Relaxed structures: Ta2GaC

In Ta2GaC, every C atom was replaced by Si or Ge. Each began in the structure of Ta2GaC, and the atoms and the lattice relaxed within its symmetry.

Ta2GaC (P63/mmc), relaxed in r2SCAN (VASP):
{"group": "P6_3/mmc", "cell": {"a": 3.11, "c": 13.559}, "sites": [["C", "2a", 0, 0, 0], ["Ga", "2c", "1/3", "2/3", 0.25], ["Ta", "4f", "1/3", "2/3", 0.591]]}

Ta2GaC (P63/mmc), relaxed in optB88-vdW (VASP):
{"group": "P6_3/mmc", "cell": {"a": 3.132, "c": 13.554}, "sites": [["C", "2a", 0, 0, 0], ["Ga", "2c", "1/3", "2/3", 0.25], ["Ta", "4f", "1/3", "2/3", 0.591]]}

Ta2GaC (P63/mmc), relaxed in SOGGA (VASP):
{"group": "P6_3/mmc", "cell": {"a": 3.086, "c": 13.493}, "sites": [["C", "2a", 0, 0, 0], ["Ga", "2c", "1/3", "2/3", 0.25], ["Ta", "4f", "1/3", "2/3", 0.5908]]}

Ta2GaC (P63/mmc), relaxed in vdW-DF-C09 (SIESTA):
{"group": "P6_3/mmc", "cell": {"a": 3.103, "c": 13.544}, "sites": [["C", "2a", 0, 0, 0], ["Ga", "2c", "1/3", "2/3", 0.25], ["Ta", "4f", "1/3", "2/3", 0.5905]]}

Ta2GaSi (P63/mmc), relaxed in PBEsol (Quantum ESPRESSO):
{"group": "P6_3/mmc", "cell": {"a": 3.503, "c": 12.851}, "sites": [["Ga", "2c", "1/3", "2/3", 0.25], ["Si", "2a", 0, 0, 0], ["Ta", "4f", "1/3", "2/3", 0.611]]}

Ta2GaSi (P63/mmc), relaxed in optB88-vdW (VASP):
{"group": "P6_3/mmc", "cell": {"a": 3.563, "c": 12.861}, "sites": [["Ga", "2c", "1/3", "2/3", 0.25], ["Si", "2a", 0, 0, 0], ["Ta", "4f", "1/3", "2/3", 0.6114]]}

Ta2GaSi (P63/mmc), relaxed in SOGGA (VASP):
{"group": "P6_3/mmc", "cell": {"a": 3.489, "c": 12.889}, "sites": [["Ga", "2c", "1/3", "2/3", 0.25], ["Si", "2a", 0, 0, 0], ["Ta", "4f", "1/3", "2/3", 0.611]]}

Ta2GaSi (P63/mmc), relaxed in vdW-DF-C09 (SIESTA):
{"group": "P6_3/mmc", "cell": {"a": 3.525, "c": 12.873}, "sites": [["Ga", "2c", "1/3", "2/3", 0.25], ["Si", "2a", 0, 0, 0], ["Ta", "4f", "1/3", "2/3", 0.611]]}

Ta2GaGe (P63/mmc), relaxed in PBEsol (Quantum ESPRESSO):
{"group": "P6_3/mmc", "cell": {"a": 3.543, "c": 12.931}, "sites": [["Ga", "2c", "1/3", "2/3", 0.25], ["Ge", "2a", 0, 0, 0], ["Ta", "4f", "1/3", "2/3", 0.616]]}

Ta2GaGe (P63/mmc), relaxed in optB88-vdW (VASP):
{"group": "P6_3/mmc", "cell": {"a": 3.635, "c": 12.825}, "sites": [["Ga", "2c", "1/3", "2/3", 0.25], ["Ge", "2a", 0, 0, 0], ["Ta", "4f", "1/3", "2/3", 0.6175]]}

Ta2GaGe (P63/mmc), relaxed in SOGGA (VASP):
{"group": "P6_3/mmc", "cell": {"a": 3.524, "c": 13.0}, "sites": [["Ga", "2c", "1/3", "2/3", 0.25], ["Ge", "2a", 0, 0, 0], ["Ta", "4f", "1/3", "2/3", 0.6158]]}

Ta2GaGe (P63/mmc), relaxed in vdW-DF-C09 (SIESTA):
{"group": "P6_3/mmc", "cell": {"a": 3.576, "c": 12.896}, "sites": [["Ga", "2c", "1/3", "2/3", 0.25], ["Ge", "2a", 0, 0, 0], ["Ta", "4f", "1/3", "2/3", 0.6164]]}
